Crystal record: Ti2TaNbO8 (Pm)

Ti2TaNbO8 was built from TiNbO4 (Pmn21; itself made from NbO2 by substitution) by replacing 50% of the Nb by Ta in an ordered pattern.

Method
We optimised the atoms and lattice with plane-wave PBEsol in VASP, keeping the symmetry. For comparison we relaxed it with the machine-learned potential SevenNet-l3i5.

Computing times, on virtual CPUs of a shared server
Method | k-points | One run
PBEsol (VASP) | 10×3×6 | 93 s on 6 CPUs
r2SCAN (VASP) | 10×3×6 | 2.4 min on 12 CPUs
SevenNet-l3i5 | n/a | under 1 s on 1 CPU
One run is the wall time to compute the 12-atom cell from scratch, at fixed geometry with those k-points, plus any analysis of its bands, orbitals and charges, which differs between methods.

A machine-learned potential finds that this structure, once disturbed, distorts and gains at least 8 meV per atom. The density of states is a broadened average over interpolated bands, and can be 20% or more from the value at the Fermi level itself. The orbitals' densities at the program's own Fermi level add up to more than the PBEsol density of states. Two such values in three are over 10% too low, and some by half.

Structure
data_Ti2TaNbO8
_symmetry_space_group_name_H-M 'Pm'
_symmetry_Int_Tables_number 6
_cell_length_a 4.727
_cell_length_b 2.962
_cell_length_c 9.476
_cell_angle_alpha 90
_cell_angle_beta 90.04
_cell_angle_gamma 90
loop_
_atom_site_label
_atom_site_fract_x
_atom_site_fract_y
_atom_site_fract_z
O1 0.7034 0 0.7703
O2 0.1962 0.5 0.7211
O3 0.29 0 0.9736
O4 0.7864 0.5 0.0226
O5 0.7002 0 0.2804
O6 0.2132 0.5 0.2304
O7 0.3096 0 0.4753
O8 0.8116 0.5 0.5272
Ti1 0.5009 0.5 0.3831
Ti2 0.0042 0 0.6142
Ta1 0.4931 0.5 0.867
Nb1 0.9912 0 0.1349

Properties
Property | Method and value
Formation energy (eV/atom) | PBEsol gives −2.931, SevenNet-l3i5 gives −2.785
Volume per atom (Å³) | PBEsol gives 11.06, SevenNet-l3i5 gives 11.54
Bulk modulus (GPa) | SevenNet-l3i5 gives 179
Density of states within 0.4 eV of E_F (states/eV per atom) | PBEsol gives 0.46

It has no band gap in PBEsol, and the states at the Fermi level are mainly Ti d and Nb d.

Stability
At 0 K, SevenNet-l3i5 finds it unstable, with imaginary vibration in a supercell of 48 atoms (down to 134i cm⁻¹).